Relaxed structures: La4Ru4Si3Ge

Hydrostatic pressure was applied to La4Ru4Si3Ge. The atoms and the lattice relaxed at each pressure.

La4Ru4Si3Ge (I4mm), relaxed in r2SCAN+SOC (our DFT code):
{"group": "I4mm", "cell": {"a": 6.036, "c": 14.342}, "sites": [["Ge", "2a", 0, 0, 0.8403], ["La", "2a", 0, 0, 0.0934], ["La", "2a", 0, 0, 0.5938], ["La", "4b", 0, 0.5, 0.4056], ["Ru", "8c", 0.2488, 0.2488, 0.2488], ["Si", "2a", 0, 0, 0.3296], ["Si", "4b", 0, 0.5, 0.1682]]}

La4Ru4Si3Ge (I4mm), relaxed in OFR2 (VASP):
{"group": "I4mm", "cell": {"a": 6.009, "c": 14.113}, "sites": [["Ge", "2a", 0, 0, 0.8425], ["La", "2a", 0, 0, 0.0926], ["La", "2a", 0, 0, 0.5928], ["La", "4b", 0, 0.5, 0.4066], ["Ru", "8c", 0.249, 0.249, 0.2488], ["Si", "2a", 0, 0, 0.3319], ["Si", "4b", 0, 0.5, 0.1659]]}

La4Ru4Si3Ge (I4mm), relaxed in HSE06 (our DFT code):
{"group": "I4mm", "cell": {"a": 6.01, "c": 14.432}, "sites": [["Ge", "2a", 0, 0, 0.838], ["La", "2a", 0, 0, 0.0942], ["La", "2a", 0, 0, 0.5948], ["La", "4b", 0, 0.5, 0.4049], ["Ru", "8c", 0.2488, 0.2488, 0.2488], ["Si", "2a", 0, 0, 0.3274], ["Si", "4b", 0, 0.5, 0.1704]]}

La4Ru4Si3Ge (I4mm), at 0.5 GPa, relaxed in r2SCAN (our DFT code):
{"group": "I4mm", "cell": {"a": 6.029, "c": 14.261}, "sites": [["Ge", "2a", 0, 0, 0.8407], ["La", "2a", 0, 0, 0.0929], ["La", "2a", 0, 0, 0.5931], ["La", "4b", 0, 0.5, 0.4063], ["Ru", "8c", 0.2488, 0.2488, 0.2488], ["Si", "2a", 0, 0, 0.3301], ["Si", "4b", 0, 0.5, 0.1677]]}

La4Ru4Si3Ge (I4mm), at 0.5 GPa, relaxed in PBEsol (our DFT code):
{"group": "I4mm", "cell": {"a": 5.973, "c": 13.989}, "sites": [["Ge", "2a", 0, 0, 0.8431], ["La", "2a", 0, 0, 0.0909], ["La", "2a", 0, 0, 0.5905], ["La", "4b", 0, 0.5, 0.4087], ["Ru", "8c", 0.2491, 0.2491, 0.2488], ["Si", "2a", 0, 0, 0.3328], ["Si", "4b", 0, 0.5, 0.165]]}

La4Ru4Si3Ge (I4mm), at 0.5 GPa, relaxed in r2SCAN+SOC (our DFT code):
{"group": "I4mm", "cell": {"a": 6.03, "c": 14.256}, "sites": [["Ge", "2a", 0, 0, 0.8408], ["La", "2a", 0, 0, 0.0928], ["La", "2a", 0, 0, 0.593], ["La", "4b", 0, 0.5, 0.4064], ["Ru", "8c", 0.2488, 0.2488, 0.2488], ["Si", "2a", 0, 0, 0.3302], ["Si", "4b", 0, 0.5, 0.1676]]}

La4Ru4Si3Ge (I4mm), at 1 GPa, relaxed in r2SCAN (our DFT code):
{"group": "I4mm", "cell": {"a": 6.023, "c": 14.183}, "sites": [["Ge", "2a", 0, 0, 0.8412], ["La", "2a", 0, 0, 0.0923], ["La", "2a", 0, 0, 0.5924], ["La", "4b", 0, 0.5, 0.407], ["Ru", "8c", 0.2488, 0.2488, 0.2488], ["Si", "2a", 0, 0, 0.3306], ["Si", "4b", 0, 0.5, 0.1672]]}

La4Ru4Si3Ge (I4mm), at 1 GPa, relaxed in PBEsol (our DFT code):
{"group": "I4mm", "cell": {"a": 5.966, "c": 13.93}, "sites": [["Ge", "2a", 0, 0, 0.8435], ["La", "2a", 0, 0, 0.0905], ["La", "2a", 0, 0, 0.5899], ["La", "4b", 0, 0.5, 0.4092], ["Ru", "8c", 0.2491, 0.2491, 0.2488], ["Si", "2a", 0, 0, 0.3332], ["Si", "4b", 0, 0.5, 0.1646]]}

La4Ru4Si3Ge (I4mm), at 1 GPa, relaxed in r2SCAN+SOC (our DFT code):
{"group": "I4mm", "cell": {"a": 6.023, "c": 14.179}, "sites": [["Ge", "2a", 0, 0, 0.8413], ["La", "2a", 0, 0, 0.0923], ["La", "2a", 0, 0, 0.5923], ["La", "4b", 0, 0.5, 0.407], ["Ru", "8c", 0.2488, 0.2488, 0.2488], ["Si", "2a", 0, 0, 0.3307], ["Si", "4b", 0, 0.5, 0.1671]]}

La4Ru4Si3Ge (I4mm), at 1.5 GPa, relaxed in r2SCAN (our DFT code):
{"group": "I4mm", "cell": {"a": 6.017, "c": 14.113}, "sites": [["Ge", "2a", 0, 0, 0.8416], ["La", "2a", 0, 0, 0.0918], ["La", "2a", 0, 0, 0.5918], ["La", "4b", 0, 0.5, 0.4076], ["Ru", "8c", 0.2489, 0.2489, 0.2488], ["Si", "2a", 0, 0, 0.3311], ["Si", "4b", 0, 0.5, 0.1667]]}

La4Ru4Si3Ge (I4mm), at 1.5 GPa, relaxed in PBEsol (our DFT code):
{"group": "I4mm", "cell": {"a": 5.959, "c": 13.876}, "sites": [["Ge", "2a", 0, 0, 0.8439], ["La", "2a", 0, 0, 0.0901], ["La", "2a", 0, 0, 0.5894], ["La", "4b", 0, 0.5, 0.4097], ["Ru", "8c", 0.2492, 0.2492, 0.2488], ["Si", "2a", 0, 0, 0.3336], ["Si", "4b", 0, 0.5, 0.1642]]}

La4Ru4Si3Ge (I4mm), at 1.5 GPa, relaxed in r2SCAN+SOC (our DFT code):
{"group": "I4mm", "cell": {"a": 6.017, "c": 14.109}, "sites": [["Ge", "2a", 0, 0, 0.8417], ["La", "2a", 0, 0, 0.0918], ["La", "2a", 0, 0, 0.5917], ["La", "4b", 0, 0.5, 0.4076], ["Ru", "8c", 0.2489, 0.2489, 0.2488], ["Si", "2a", 0, 0, 0.3312], ["Si", "4b", 0, 0.5, 0.1666]]}

La4Ru4Si3Ge (I4mm), at 1.5 GPa, relaxed in OFR2 (VASP):
{"group": "I4mm", "cell": {"a": 5.989, "c": 13.915}, "sites": [["Ge", "2a", 0, 0, 0.8439], ["La", "2a", 0, 0, 0.0912], ["La", "2a", 0, 0, 0.5911], ["La", "4b", 0, 0.5, 0.4083], ["Ru", "8c", 0.2491, 0.2491, 0.2488], ["Si", "2a", 0, 0, 0.3332], ["Si", "4b", 0, 0.5, 0.1645]]}

La4Ru4Si3Ge (I4mm), at 1.5 GPa, relaxed in HSE06 (our DFT code):
{"group": "I4mm", "cell": {"a": 5.993, "c": 14.163}, "sites": [["Ge", "2a", 0, 0, 0.8398], ["La", "2a", 0, 0, 0.0924], ["La", "2a", 0, 0, 0.5924], ["La", "4b", 0, 0.5, 0.4071], ["Ru", "8c", 0.2489, 0.2489, 0.2487], ["Si", "2a", 0, 0, 0.3292], ["Si", "4b", 0, 0.5, 0.1686]]}
